Relaxed structures: TaW4Mo

One point defect at a time was put into TaW4Mo: W-on-Ta antisite; W vacancy (next to 3 Ta and 5 W); Ta-on-W antisite (next to 3 Mo and 5 W). The perfect cell has 36 atoms. Its lattice was held, and the atoms relaxed.

TaW4Mo (P-3m1), relaxed in PBEsol:
{"group": "P-3m1", "cell": {"a": 4.484, "c": 5.469}, "sites": [["Mo", "1b", 0, 0, 0.5], ["Ta", "1a", 0, 0, 0], ["W", "2d", "1/3", "2/3", 0.1687], ["W", "2d", "1/3", "2/3", 0.6669]]}

A neutral W-on-Ta antisite in TaW4Mo (P-3m1), 36-atom cell, relaxed in r2SCAN:
{"group": "P-31m", "cell": {"a": 7.809, "c": 10.989}, "sites": [["Mo", "2e", 0, 0, 0.2485], ["Mo", "4h", "1/3", "2/3", 0.2494], ["Ta", "1b", 0, 0, 0.5], ["Ta", "2c", "1/3", "2/3", 0], ["Ta", "2d", "1/3", "2/3", 0.5], ["W", "1a", 0, 0, 0], ["W", "6k", 0, 0.3312, 0.0837], ["W", "6k", 0, 0.333, 0.8338], ["W", "6k", 0, 0.333, 0.5848], ["W", "6k", 0, 0.3333, 0.3333]]}

A neutral W-on-Ta antisite in TaW4Mo (P-3m1), 36-atom cell, relaxed in PBEsol:
{"group": "P-31m", "cell": {"a": 7.767, "c": 10.938}, "sites": [["Mo", "2e", 0, 0, 0.2487], ["Mo", "4h", "1/3", "2/3", 0.2494], ["Ta", "1b", 0, 0, 0.5], ["Ta", "2c", "1/3", "2/3", 0], ["Ta", "2d", "1/3", "2/3", 0.5], ["W", "1a", 0, 0, 0], ["W", "6k", 0, 0.3314, 0.0837], ["W", "6k", 0, 0.3329, 0.8336], ["W", "6k", 0, 0.333, 0.5847], ["W", "6k", 0, 0.3334, 0.3331]]}

A neutral W vacancy (next to 3 Ta and 5 W) in TaW4Mo (P-3m1), 36-atom cell, relaxed in r2SCAN:
{"group": "P31m", "cell": {"a": 7.809, "c": 10.989}, "sites": [["Mo", "3c", 0, 0.6675, 0.7513], ["Mo", "3c", 0, 0.6684, 0.2497], ["Ta", "3c", 0, 0.6672, 0.4998], ["Ta", "3c", 0, 0.6795, 0.0033], ["W", "1a", 0, 0, 0.3273], ["W", "1a", 0, 0, 0.5842], ["W", "1a", 0, 0, 0.8325], ["W", "2b", "1/3", "2/3", 0.0838], ["W", "2b", "1/3", "2/3", 0.3341], ["W", "2b", "1/3", "2/3", 0.5843], ["W", "2b", "1/3", "2/3", 0.8349], ["W", "3c", 0, 0.3331, 0.4146], ["W", "3c", 0, 0.3344, 0.666], ["W", "3c", 0, 0.335, 0.1647], ["W", "3c", 0, 0.3353, 0.9163]]}

A neutral W vacancy (next to 3 Ta and 5 W) in TaW4Mo (P-3m1), 36-atom cell, relaxed in PBEsol:
{"group": "P31m", "cell": {"a": 7.767, "c": 10.938}, "sites": [["Mo", "3c", 0, 0.6676, 0.7513], ["Mo", "3c", 0, 0.6681, 0.2497], ["Ta", "3c", 0, 0.667, 0.4999], ["Ta", "3c", 0, 0.679, 0.0032], ["W", "1a", 0, 0, 0.3273], ["W", "1a", 0, 0, 0.584], ["W", "1a", 0, 0, 0.8324], ["W", "2b", "1/3", "2/3", 0.0838], ["W", "2b", "1/3", "2/3", 0.3338], ["W", "2b", "1/3", "2/3", 0.5843], ["W", "2b", "1/3", "2/3", 0.8347], ["W", "3c", 0, 0.3328, 0.4146], ["W", "3c", 0, 0.3343, 0.6662], ["W", "3c", 0, 0.3345, 0.165], ["W", "3c", 0, 0.3353, 0.9164]]}

A neutral Ta-on-W antisite (next to 3 Mo and 5 W) in TaW4Mo (P-3m1), 36-atom cell, relaxed in r2SCAN:
{"group": "P31m", "cell": {"a": 7.809, "c": 10.989}, "sites": [["Mo", "3c", 0, 0.6651, 0.2492], ["Mo", "3c", 0, 0.6664, 0.7503], ["Ta", "1a", 0, 0, 0.3331], ["Ta", "3c", 0, 0.6667, 0.9996], ["Ta", "3c", 0, 0.6669, 0.5003], ["W", "1a", 0, 0, 0.0821], ["W", "1a", 0, 0, 0.5863], ["W", "1a", 0, 0, 0.8336], ["W", "2b", "1/3", "2/3", 0.0836], ["W", "2b", "1/3", "2/3", 0.3338], ["W", "2b", "1/3", "2/3", 0.5849], ["W", "2b", "1/3", "2/3", 0.8337], ["W", "3c", 0, 0.3335, 0.6667], ["W", "3c", 0, 0.3337, 0.9155], ["W", "3c", 0, 0.3337, 0.1662], ["W", "3c", 0, 0.3357, 0.4166]]}

A neutral Ta-on-W antisite (next to 3 Mo and 5 W) in TaW4Mo (P-3m1), 36-atom cell, relaxed in PBEsol:
{"group": "P31m", "cell": {"a": 7.767, "c": 10.938}, "sites": [["Mo", "3c", 0, 0.6652, 0.2493], ["Mo", "3c", 0, 0.6664, 0.7503], ["Ta", "1a", 0, 0, 0.333], ["Ta", "3c", 0, 0.6667, 0.9996], ["Ta", "3c", 0, 0.6668, 0.5003], ["W", "1a", 0, 0, 0.0823], ["W", "1a", 0, 0, 0.5861], ["W", "1a", 0, 0, 0.8335], ["W", "2b", "1/3", "2/3", 0.0836], ["W", "2b", "1/3", "2/3", 0.3335], ["W", "2b", "1/3", "2/3", 0.5849], ["W", "2b", "1/3", "2/3", 0.8335], ["W", "3c", 0, 0.3335, 0.6669], ["W", "3c", 0, 0.3337, 0.9155], ["W", "3c", 0, 0.3338, 0.1664], ["W", "3c", 0, 0.3356, 0.4165]]}
